Relaxed structures: Si

The amount of Ga in Si was varied, by putting it in place of one Si atom in cells of 36, 16 and 4 atoms. In each cell the atoms and the lattice relaxed.

Ga substituting for Si in Si (P63/mmc), 2.78% Ga, relaxed in PBEsol (GPAW) (doubtful):
{"group": "R3m", "cell": {"a": 11.487, "c": 19.078}, "sites": [["Ga", "3a", 0, 0, 0.9113], ["Si", "3a", 0, 0, 0.0368], ["Si", "3a", 0, 0, 0.2434], ["Si", "3a", 0, 0, 0.3677], ["Si", "3a", 0, 0, 0.5768], ["Si", "3a", 0, 0, 0.7012], ["Si", "9b", 0.2208, 0.4417, 0.5326], ["Si", "9b", 0.2215, 0.4429, 0.4094], ["Si", "9b", 0.2215, 0.443, 0.8686], ["Si", "9b", 0.2218, 0.1109, 0.0782], ["Si", "9b", 0.2219, 0.4439, 0.2011], ["Si", "9b", 0.2221, 0.4441, 0.0767], ["Si", "18c", 0, 0.3346, 0.2432], ["Si", "18c", 0.0012, 0.3341, 0.7006]]}

Ga substituting for Si in Si (P63/mmc), 6.25% Ga, relaxed in PBEsol (GPAW) (doubtful):
16
Lattice="-3.828 0.0015 -6.4024 3.828 0.0015 -6.4024 3.828 -6.6265 0.0015" pbc="T T T"
Si 3.828 -4.405 -9.966
Si 1.93 -1.102 -10.024
Si 1.926 -5.528 -9.183
Si 0 -2.191 -9.229
Si 0 -2.174 -6.873
Si 1.932 -5.54 -6.833
Si 5.724 -5.54 -6.833
Si 3.828 -2.201 -6.789
Ga 0 -4.405 -5.95
Si 3.828 -4.43 -5.99
Si -1.897 -1.104 -5.994
Si 1.897 -1.104 -5.994
Si 3.828 -4.426 -3.606
Si 1.898 -1.104 -3.622
Si 1.902 -5.529 -2.781
Si 0 -2.206 -2.758

Ga substituting for Si in Si (P63/mmc), 25% Ga, relaxed in PBEsol (GPAW) (doubtful):
4
Lattice="3.7982 0 0 -1.8991 3.2893 0 0 0 6.6988" pbc="T T T"
Ga 0 2.193 0.539
Si 0 2.193 2.954
Si 1.899 1.096 3.785
Si 1.899 1.096 6.119
